Relaxed structures: MgCu2SnTe4

In MgCu2SnTe4, every Sn atom was replaced by V, Zr, Hf or Pb. Each began in the structure of MgCu2SnTe4, and the atoms and the lattice relaxed within its symmetry.

MgCu2SnTe4 (I-42m), relaxed in PBE0 (our DFT code):
{"group": "I-42m", "cell": {"a": 6.252, "c": 12.351}, "sites": [["Cu", "4d", 0, 0.5, 0.25], ["Mg", "2a", 0, 0, 0], ["Sn", "2b", 0, 0, 0.5], ["Te", "8i", 0.248, 0.248, 0.3621]]}

MgCu2SnTe4 (I-42m), relaxed in LDA (SIESTA):
{"group": "I-42m", "cell": {"a": 6.19, "c": 12.201}, "sites": [["Cu", "4d", 0, 0.5, 0.25], ["Mg", "2a", 0, 0, 0], ["Sn", "2b", 0, 0, 0.5], ["Te", "8i", 0.2488, 0.2488, 0.8581]]}

MgCu2VTe4 (I-42m), spin-polarized, relaxed in PBEsol (our DFT code):
{"group": "I-42m", "cell": {"a": 6.087, "c": 11.802}, "sites": [["Cu", "4d", 0, 0.5, 0.25], ["Mg", "2a", 0, 0, 0], ["Te", "8i", 0.2329, 0.2329, 0.3659], ["V", "2b", 0, 0, 0.5]]}

MgCu2VTe4 (I-42m), spin-polarized, relaxed in r2SCAN+rVV10 (our DFT code):
{"group": "I-42m", "cell": {"a": 6.108, "c": 11.968}, "sites": [["Cu", "4d", 0, 0.5, 0.25], ["Mg", "2a", 0, 0, 0], ["Te", "8i", 0.2366, 0.2366, 0.3666], ["V", "2b", 0, 0, 0.5]]}

MgCu2VTe4 (I-42m), spin-polarized, relaxed in HSE06 (our DFT code):
{"group": "I-42m", "cell": {"a": 6.03, "c": 12.711}, "sites": [["Cu", "4d", 0, 0.5, 0.25], ["Mg", "2a", 0, 0, 0], ["Te", "8i", 0.2389, 0.2389, 0.3686], ["V", "2b", 0, 0, 0.5]]}

MgCu2ZrTe4 (I-42m), relaxed in PBEsol (our DFT code):
{"group": "I-42m", "cell": {"a": 6.161, "c": 12.308}, "sites": [["Cu", "4d", 0, 0.5, 0.25], ["Mg", "2a", 0, 0, 0], ["Te", "8i", 0.247, 0.247, 0.3609], ["Zr", "2b", 0, 0, 0.5]]}

MgCu2ZrTe4 (I-42m), relaxed in r2SCAN+rVV10 (our DFT code):
{"group": "I-42m", "cell": {"a": 6.202, "c": 12.325}, "sites": [["Cu", "4d", 0, 0.5, 0.25], ["Mg", "2a", 0, 0, 0], ["Te", "8i", 0.2483, 0.2483, 0.3622], ["Zr", "2b", 0, 0, 0.5]]}

MgCu2ZrTe4 (I-42m), relaxed in HSE06 (our DFT code):
{"group": "I-42m", "cell": {"a": 6.271, "c": 12.388}, "sites": [["Cu", "4d", 0, 0.5, 0.25], ["Mg", "2a", 0, 0, 0], ["Te", "8i", 0.2469, 0.2469, 0.3647], ["Zr", "2b", 0, 0, 0.5]]}

MgCu2HfTe4 (I-42m), relaxed in r2SCAN+rVV10 (our DFT code):
{"group": "I-42m", "cell": {"a": 6.198, "c": 12.258}, "sites": [["Cu", "4d", 0, 0.5, 0.25], ["Hf", "2b", 0, 0, 0.5], ["Mg", "2a", 0, 0, 0], ["Te", "8i", 0.2465, 0.2465, 0.3631]]}

MgCu2HfTe4 (I-42m), relaxed in PBE0 (our DFT code):
{"group": "I-42m", "cell": {"a": 6.265, "c": 12.358}, "sites": [["Cu", "4d", 0, 0.5, 0.25], ["Hf", "2b", 0, 0, 0.5], ["Mg", "2a", 0, 0, 0], ["Te", "8i", 0.2459, 0.2459, 0.3652]]}

MgCu2PbTe4 (I-42m), relaxed in PBEsol (our DFT code):
{"group": "I-42m", "cell": {"a": 6.217, "c": 12.458}, "sites": [["Cu", "4d", 0, 0.5, 0.25], ["Mg", "2a", 0, 0, 0], ["Pb", "2b", 0, 0, 0.5], ["Te", "8i", 0.2408, 0.2408, 0.8541]]}

MgCu2PbTe4 (I-42m), relaxed in r2SCAN+rVV10 (our DFT code):
{"group": "I-42m", "cell": {"a": 6.238, "c": 12.473}, "sites": [["Cu", "4d", 0, 0.5, 0.25], ["Mg", "2a", 0, 0, 0], ["Pb", "2b", 0, 0, 0.5], ["Te", "8i", 0.241, 0.241, 0.8557]]}

MgCu2PbTe4 (I-42m), relaxed in HSE06 (our DFT code):
{"group": "I-42m", "cell": {"a": 6.298, "c": 12.474}, "sites": [["Cu", "4d", 0, 0.5, 0.25], ["Mg", "2a", 0, 0, 0], ["Pb", "2b", 0, 0, 0.5], ["Te", "8i", 0.245, 0.245, 0.8586]]}

MgCu2PbTe4 (I-42m), relaxed in LDA (SIESTA):
{"group": "I-42m", "cell": {"a": 6.226, "c": 12.368}, "sites": [["Cu", "4d", 0, 0.5, 0.25], ["Mg", "2a", 0, 0, 0], ["Pb", "2b", 0, 0, 0.5], ["Te", "8i", 0.2404, 0.2404, 0.8547]]}

MgCu2VTe4 (I-42m), held on the lattice of MgCu2SnTe4, spin-polarized, relaxed in r2SCAN (our DFT code):
{"group": "I-42m", "cell": {"a": 6.23, "c": 12.363}, "sites": [["Cu", "4d", 0, 0.5, 0.25], ["Mg", "2a", 0, 0, 0], ["Te", "8i", 0.236, 0.236, 0.3675], ["V", "2b", 0, 0, 0.5]]}

MgCu2VTe4 (I-42m), held on the lattice of MgCu2SnTe4, spin-polarized, relaxed in PBEsol (our DFT code):
{"group": "I-42m", "cell": {"a": 6.184, "c": 12.265}, "sites": [["Cu", "4d", 0, 0.5, 0.25], ["Mg", "2a", 0, 0, 0], ["Te", "8i", 0.2311, 0.2311, 0.3666], ["V", "2b", 0, 0, 0.5]]}

MgCu2VTe4 (I-42m), held on the lattice of MgCu2SnTe4, spin-polarized, relaxed in r2SCAN+rVV10 (our DFT code):
{"group": "I-42m", "cell": {"a": 6.197, "c": 12.302}, "sites": [["Cu", "4d", 0, 0.5, 0.25], ["Mg", "2a", 0, 0, 0], ["Te", "8i", 0.236, 0.236, 0.3671], ["V", "2b", 0, 0, 0.5]]}

MgCu2VTe4 (I-42m), held on the lattice of MgCu2SnTe4, spin-polarized, relaxed in HSE06 (our DFT code):
{"group": "I-42m", "cell": {"a": 6.256, "c": 12.355}, "sites": [["Cu", "4d", 0, 0.5, 0.25], ["Mg", "2a", 0, 0, 0], ["Te", "8i", 0.2379, 0.2379, 0.3689], ["V", "2b", 0, 0, 0.5]]}
